Relaxed structures: Ba2V2O5

In Ba2V2O5, every V atom was replaced by P, Mn or Fe. Each began in the structure of Ba2V2O5, and the atoms and the lattice relaxed within its symmetry.

Ba2V2O5 (P4/mmm), relaxed in r2SCAN (our DFT code):
{"group": "P4/mmm", "cell": {"a": 3.887, "c": 8.124}, "sites": [["Ba", "1a", 0, 0, 0], ["Ba", "1b", 0, 0, 0.5], ["O", "1c", 0.5, 0.5, 0], ["O", "4i", 0, 0.5, 0.2546], ["V", "2h", 0.5, 0.5, 0.2362]]}

Ba2V2O5 (P4/mmm), relaxed in PBEsol (our DFT code):
{"group": "P4/mmm", "cell": {"a": 3.862, "c": 8.022}, "sites": [["Ba", "1a", 0, 0, 0], ["Ba", "1b", 0, 0, 0.5], ["O", "1c", 0.5, 0.5, 0], ["O", "4i", 0, 0.5, 0.2555], ["V", "2h", 0.5, 0.5, 0.2371]]}

Ba2V2O5 (P4/mmm), relaxed in r2SCAN-L (VASP):
{"group": "P4/mmm", "cell": {"a": 3.896, "c": 8.113}, "sites": [["Ba", "1a", 0, 0, 0], ["Ba", "1b", 0, 0, 0.5], ["O", "1c", 0.5, 0.5, 0], ["O", "4i", 0, 0.5, 0.2554], ["V", "2h", 0.5, 0.5, 0.2378]]}

Ba2P2O5 (P4/mmm), unstable to distortion according to a learned potential, relaxed in PBEsol (our DFT code):
{"group": "P4/mmm", "cell": {"a": 3.998, "c": 7.585}, "sites": [["Ba", "1a", 0, 0, 0], ["Ba", "1b", 0, 0, 0.5], ["O", "1c", 0.5, 0.5, 0], ["O", "4i", 0, 0.5, 0.2462], ["P", "2h", 0.5, 0.5, 0.2361]]}

Ba2P2O5 (P4/mmm), unstable to distortion according to a learned potential, relaxed in r2SCAN-L (VASP):
{"group": "P4/mmm", "cell": {"a": 4.077, "c": 7.552}, "sites": [["Ba", "1a", 0, 0, 0], ["Ba", "1b", 0, 0, 0.5], ["O", "1c", 0.5, 0.5, 0], ["O", "4i", 0, 0.5, 0.2451], ["P", "2h", 0.5, 0.5, 0.2333]]}

Ba2Mn2O5 (P4/mmm), spin-polarized, not the ground state, relaxed in r2SCAN (our DFT code):
{"group": "P4/mmm", "cell": {"a": 3.934, "c": 8.193}, "sites": [["Ba", "1a", 0, 0, 0], ["Ba", "1b", 0, 0, 0.5], ["Mn", "2h", 0.5, 0.5, 0.237], ["O", "1c", 0.5, 0.5, 0], ["O", "4i", 0, 0.5, 0.2686]]}

Ba2Mn2O5 (P4/mmm), spin-polarized, not the ground state, relaxed in PBEsol (our DFT code):
{"group": "P4/mmm", "cell": {"a": 3.882, "c": 8.094}, "sites": [["Ba", "1a", 0, 0, 0], ["Ba", "1b", 0, 0, 0.5], ["Mn", "2h", 0.5, 0.5, 0.2373], ["O", "1c", 0.5, 0.5, 0], ["O", "4i", 0, 0.5, 0.2662]]}

Ba2Mn2O5 (P4/mmm), spin-polarized, not the ground state, relaxed in r2SCAN-L (VASP):
{"group": "P4/mmm", "cell": {"a": 3.929, "c": 8.176}, "sites": [["Ba", "1a", 0, 0, 0], ["Ba", "1b", 0, 0, 0.5], ["Mn", "2h", 0.5, 0.5, 0.2383], ["O", "1c", 0.5, 0.5, 0], ["O", "4i", 0, 0.5, 0.2682]]}

Ba2Fe2O5 (P4/mmm), spin-polarized, not the ground state, relaxed in PBEsol (our DFT code) (doubtful):
{"group": "P4/mmm", "cell": {"a": 3.861, "c": 8.017}, "sites": [["Ba", "1a", 0, 0, 0], ["Ba", "1b", 0, 0, 0.5], ["Fe", "2h", 0.5, 0.5, 0.2386], ["O", "1c", 0.5, 0.5, 0], ["O", "4i", 0, 0.5, 0.2636]]}

Ba2Fe2O5 (P4/mmm), spin-polarized, not the ground state, relaxed in r2SCAN-L (VASP):
{"group": "P4/mmm", "cell": {"a": 3.933, "c": 8.161}, "sites": [["Ba", "1a", 0, 0, 0], ["Ba", "1b", 0, 0, 0.5], ["Fe", "2h", 0.5, 0.5, 0.2384], ["O", "1c", 0.5, 0.5, 0], ["O", "4i", 0, 0.5, 0.2683]]}

Ba2P2O5 (P4/mmm), held on the lattice of Ba2V2O5, relaxed in r2SCAN (our DFT code):
{"group": "P4/mmm", "cell": {"a": 3.887, "c": 8.124}, "sites": [["Ba", "1a", 0, 0, 0], ["Ba", "1b", 0, 0, 0.5], ["O", "1c", 0.5, 0.5, 0], ["O", "4i", 0, 0.5, 0.2433], ["P", "2h", 0.5, 0.5, 0.2362]]}

Ba2P2O5 (P4/mmm), held on the lattice of Ba2V2O5, relaxed in PBEsol (our DFT code):
{"group": "P4/mmm", "cell": {"a": 3.862, "c": 8.022}, "sites": [["Ba", "1a", 0, 0, 0], ["Ba", "1b", 0, 0, 0.5], ["O", "1c", 0.5, 0.5, 0], ["O", "4i", 0, 0.5, 0.2457], ["P", "2h", 0.5, 0.5, 0.2381]]}

Ba2P2O5 (P4/mmm), held on the lattice of Ba2V2O5, relaxed in r2SCAN-L (VASP):
{"group": "P4/mmm", "cell": {"a": 3.896, "c": 8.114}, "sites": [["Ba", "1a", 0, 0, 0], ["Ba", "1b", 0, 0, 0.5], ["O", "1c", 0.5, 0.5, 0], ["O", "4i", 0, 0.5, 0.2465], ["P", "2h", 0.5, 0.5, 0.2383]]}
